Relaxed structures: LaCN2F

Films of LaCN2F with (100) faces were cut to different thicknesses. Each has the bulk's composition, and bare surfaces. The in-plane lattice was held at the bulk's, and all atoms relaxed.

LaCN2F (Cmcm), relaxed in r2SCAN:
{"group": "Cmcm", "cell": {"a": 3.876, "b": 8.736, "c": 7.84}, "sites": [["C", "4a", 0, 0, 0], ["F", "4c", 0, 0.4177, 0.25], ["La", "4c", 0, 0.2774, 0.75], ["N", "8f", 0, 0.1316, 0.0525]]}

The (100) surface of LaCN2F (Cmcm), 3.8 Å film, relaxed in r2SCAN:
20
Lattice="8.739 0 0 0 7.8401 0 0 0 14.9176" pbc="T T F"
N 3.143 0.034 6.196
C 4.37 0 6.166
N 3.143 3.886 6.196
C 4.37 3.92 6.166
N 5.596 3.954 6.196
N 5.596 7.806 6.196
F 0.109 1.96 6.594
F 8.63 5.88 6.594
La 6.626 1.96 7.339
La 2.113 5.88 7.339
La 2.257 1.96 7.579
La 6.482 5.88 7.579
F 4.478 1.96 8.324
F 4.261 5.88 8.324
N 7.512 0.034 8.722
N 7.512 3.886 8.722
N 1.227 3.954 8.722
N 1.227 7.806 8.722
C 0 0 8.752
C 0 3.92 8.752

The (100) surface of LaCN2F (Cmcm), 3.8 Å film, relaxed in PBEsol:
20
Lattice="8.6839 0 0 0 7.7649 0 0 0 14.9176" pbc="T T F"
N 3.109 0.039 6.203
C 4.342 0 6.173
N 3.109 3.844 6.203
C 4.342 3.882 6.173
N 5.575 3.921 6.203
N 5.575 7.726 6.203
F 0.107 1.941 6.606
F 8.576 5.824 6.606
La 6.583 1.941 7.336
La 2.101 5.824 7.336
La 2.241 1.941 7.581
La 6.443 5.824 7.581
F 4.449 1.941 8.311
F 4.235 5.824 8.311
C 0 0 8.745
N 7.451 0.039 8.715
N 7.451 3.844 8.715
C 0 3.882 8.745
N 1.233 3.921 8.715
N 1.233 7.726 8.715

The (100) surface of LaCN2F (Cmcm), 3.8 Å film, relaxed in HSE06 (doubtful):
20
Lattice="8.7558 0 0 0 7.8224 0 0 0 14.9176" pbc="T T F"
N 3.155 0.004 6.198
C 4.378 0 6.166
N 3.155 3.907 6.198
C 4.378 3.911 6.166
N 5.601 3.915 6.198
N 5.601 7.819 6.198
F 0.013 1.956 6.599
F 8.743 5.867 6.599
La 6.576 1.956 7.444
La 2.18 5.867 7.444
La 2.198 1.956 7.474
La 6.558 5.867 7.474
F 4.391 1.956 8.318
F 4.365 5.867 8.318
N 7.533 0.004 8.719
N 1.223 3.915 8.719
N 7.533 3.907 8.719
N 1.223 7.819 8.719
C 0 0 8.752
C 0 3.911 8.752

The (100) surface of LaCN2F (Cmcm), 5.8 Å film, relaxed in r2SCAN:
30
Lattice="8.739 0 0 0 7.8401 0 0 0 16.8352" pbc="T T F"
C 4.37 0 6.425
N 3.159 0.211 6.443
N 3.159 3.709 6.443
C 4.37 3.92 6.425
N 5.58 4.131 6.443
N 5.58 7.629 6.443
F 0.339 1.96 6.548
F 8.4 5.88 6.548
La 6.812 1.96 6.597
La 1.927 5.88 6.597
C 0 0 8.418
N 7.571 0.35 8.418
La 2.475 1.96 8.418
F 5.073 1.96 8.418
N 7.571 3.57 8.418
C 0 3.92 8.418
N 1.168 4.27 8.418
F 3.666 5.88 8.418
La 6.264 5.88 8.418
N 1.168 7.49 8.418
La 6.812 1.96 10.238
La 1.927 5.88 10.238
F 0.339 1.96 10.288
F 8.4 5.88 10.288
C 4.37 0 10.41
N 3.159 0.211 10.392
N 3.159 3.709 10.392
C 4.37 3.92 10.41
N 5.58 4.131 10.392
N 5.58 7.629 10.392

The (100) surface of LaCN2F (Cmcm), 5.8 Å film, relaxed in PBEsol:
30
Lattice="8.6839 0 0 0 7.7649 0 0 0 16.8352" pbc="T T F"
C 4.342 0 6.453
N 3.128 0.223 6.47
F 0.307 1.941 6.536
N 3.128 3.66 6.47
C 4.342 3.882 6.453
N 5.556 4.105 6.47
F 8.377 5.824 6.536
N 5.556 7.542 6.47
La 6.76 1.941 6.613
La 1.924 5.824 6.613
C 0 0 8.418
N 7.509 0.349 8.418
La 2.467 1.941 8.418
F 5.031 1.941 8.418
N 7.509 3.533 8.418
C 0 3.882 8.418
N 1.175 4.232 8.418
F 3.653 5.824 8.418
La 6.217 5.824 8.418
N 1.175 7.415 8.418
La 6.76 1.941 10.223
La 1.924 5.824 10.223
F 0.307 1.941 10.299
F 8.377 5.824 10.299
C 4.342 0 10.382
N 3.128 0.223 10.365
N 3.128 3.66 10.365
C 4.342 3.882 10.382
N 5.556 4.105 10.365
N 5.556 7.542 10.365

The (100) surface of LaCN2F (Cmcm), 5.8 Å film, relaxed in HSE06:
30
Lattice="8.7558 0 0 0 7.8224 0 0 0 16.8352" pbc="T T F"
C 4.378 0 6.426
N 3.174 0.218 6.447
F 0.25 1.956 6.399
N 3.174 3.694 6.447
C 4.378 3.911 6.426
N 5.582 4.129 6.447
F 8.505 5.867 6.399
N 5.582 7.605 6.447
La 6.807 1.956 6.588
La 1.949 5.867 6.588
C 0 0 8.418
N 7.587 0.34 8.418
La 2.535 1.956 8.418
F 5.05 1.956 8.418
N 7.587 3.571 8.418
C 0 3.911 8.418
N 1.168 4.252 8.418
F 3.705 5.867 8.418
La 6.221 5.867 8.418
N 1.168 7.482 8.418
La 6.807 1.956 10.247
La 1.949 5.867 10.247
C 4.378 0 10.409
N 3.174 0.218 10.388
F 0.25 1.956 10.437
N 3.174 3.694 10.388
C 4.378 3.911 10.409
N 5.582 4.129 10.388
F 8.505 5.867 10.437
N 5.582 7.605 10.388

The (100) surface of LaCN2F (Cmcm), 7.7 Å film, relaxed in r2SCAN:
40
Lattice="8.739 0 0 0 7.8401 0 0 0 18.7528" pbc="T T F"
C 4.37 0 6.313
N 3.154 0.179 6.332
N 3.154 3.741 6.332
C 4.37 3.92 6.313
N 5.585 4.099 6.332
N 5.585 7.661 6.332
F 0.443 1.96 6.638
F 8.296 5.88 6.638
La 6.832 1.96 6.769
La 1.907 5.88 6.769
La 2.448 1.96 8.107
La 6.291 5.88 8.107
F 5.01 1.96 8.331
F 3.729 5.88 8.331
C 0 0 8.577
N 7.585 0.399 8.572
N 7.585 3.521 8.572
C 0 3.92 8.577
N 1.155 4.319 8.572
N 1.155 7.441 8.572
C 4.37 0 10.175
N 3.215 0.399 10.181
N 3.215 3.521 10.181
C 4.37 3.92 10.175
N 5.524 4.319 10.181
N 5.524 7.441 10.181
F 0.641 1.96 10.422
F 8.098 5.88 10.422
La 6.817 1.96 10.646
La 1.922 5.88 10.646
La 2.463 1.96 11.983
La 6.276 5.88 11.983
F 4.812 1.96 12.115
F 3.927 5.88 12.115
C 0 0 12.439
N 7.524 0.179 12.421
N 7.524 3.741 12.421
C 0 3.92 12.439
N 1.215 4.099 12.421
N 1.215 7.661 12.421

The (100) surface of LaCN2F (Cmcm), 7.7 Å film, relaxed in PBEsol:
40
Lattice="8.6839 0 0 0 7.7649 0 0 0 18.7528" pbc="T T F"
C 4.342 0 6.337
C 4.342 3.882 6.337
N 3.121 0.181 6.356
N 3.121 3.701 6.356
N 5.563 4.064 6.356
N 5.563 7.584 6.356
F 0.428 1.941 6.668
F 8.256 5.824 6.668
La 6.784 1.941 6.797
La 1.9 5.824 6.797
La 2.427 1.941 8.111
La 6.256 5.824 8.111
F 4.957 1.941 8.322
F 3.727 5.824 8.322
C 0 0 8.593
N 7.522 0.398 8.587
N 7.522 3.484 8.587
C 0 3.882 8.593
N 1.161 4.281 8.587
N 1.161 7.366 8.587
C 4.342 0 10.16
N 3.18 0.398 10.166
N 3.18 3.484 10.166
C 4.342 3.882 10.16
N 5.503 4.281 10.166
N 5.503 7.366 10.166
F 0.615 1.941 10.431
F 8.069 5.824 10.431
La 6.769 1.941 10.642
La 1.914 5.824 10.642
La 2.442 1.941 11.956
La 6.242 5.824 11.956
F 4.77 1.941 12.085
F 3.914 5.824 12.085
C 0 0 12.416
N 7.463 0.181 12.397
N 7.463 3.701 12.397
C 0 3.882 12.416
N 1.221 4.064 12.397
N 1.221 7.584 12.397

The (100) surface of LaCN2F (Cmcm), 7.7 Å film, relaxed in HSE06:
40
Lattice="8.7558 0 0 0 7.8224 0 0 0 18.7528" pbc="T T F"
C 4.378 0 6.274
N 3.165 0.162 6.296
N 3.165 3.749 6.296
C 4.378 3.911 6.274
N 5.591 4.073 6.296
N 5.591 7.66 6.296
F 0.435 1.956 6.623
F 8.32 5.867 6.623
La 6.849 1.956 6.775
La 1.907 5.867 6.775
La 2.476 1.956 8.059
La 6.28 5.867 8.059
F 4.958 1.956 8.253
F 3.798 5.867 8.253
C 0 0 8.574
N 7.6 0.385 8.569
N 7.6 3.526 8.569
C 0 3.911 8.574
N 1.156 4.296 8.569
N 1.156 7.437 8.569
C 4.378 0 10.178
N 3.222 0.385 10.183
N 3.222 3.526 10.183
C 4.378 3.911 10.178
N 5.534 4.296 10.183
N 5.534 7.437 10.183
F 0.58 1.956 10.5
F 8.176 5.867 10.5
La 6.854 1.956 10.693
La 1.902 5.867 10.693
La 2.471 1.956 11.978
La 6.285 5.867 11.978
F 4.813 1.956 12.13
F 3.942 5.867 12.13
C 0 0 12.479
N 7.543 0.162 12.456
N 7.543 3.749 12.456
C 0 3.911 12.479
N 1.213 4.073 12.456
N 1.213 7.66 12.456
